CuTi2Si2 (C2/m)

This crystal was built from FeTi2Si2 (C2/m) by replacing Fe by Cu.

VASP relaxed the cell in r2SCAN, with PBE PAW potentials (Si, Ti_sv, Cu), a 500 eV cutoff, Gaussian smearing of 0.1 eV. A copy was also relaxed with the machine-learned potential PET-OMat-S.

Computing times, on virtual CPUs of a shared Intel Xeon server
Method | k-points | One run
r2SCAN (VASP) | 9×9×4 | 5.4 min on 16 CPUs
PET-OMat-S | n/a | under 1 s on 1 CPU
One run is the wall time to compute the 10-atom cell from scratch, at fixed geometry with those k-points, plus any analysis of its bands, orbitals and charges, which differs between methods.

The density of states is a broadened average over interpolated bands, and can be 20% or more from the value at the Fermi level itself.

Property | r2SCAN | PET-OMat-S
Formation energy (eV/atom) | −0.628 | −0.605
Volume per atom (Å³) | 14.18 | 14.36
Bulk modulus (GPa) | n/a | 147
Density of states within 0.4 eV of E_F (states/eV per atom) | 0.53 | n/a

It has no band gap in r2SCAN, and the states at the Fermi level are mainly Ti d.

At 0 K, PET-OMat-S finds no imaginary vibration in a supercell of 40 atoms.

The crystal is monoclinic (C2/m). Its primitive cell in extended XYZ format, in Å:
10
Lattice="-1.8504 -4.7716 0.0209 1.8504 -4.7716 0.0209 0 4.1937 8.0118" pbc="T T T"
Si 0 -1.638 3.471
Si 0 -3.711 4.582
Si 0 -4.001 0.908
Si 0 -1.349 7.146
Ti 0 -8.097 2.63
Ti 0 2.748 5.424
Ti 0 -1.388 0.833
Ti 0 -3.962 7.221
Cu 0 -0.028 5.252
Cu 0 -5.322 2.801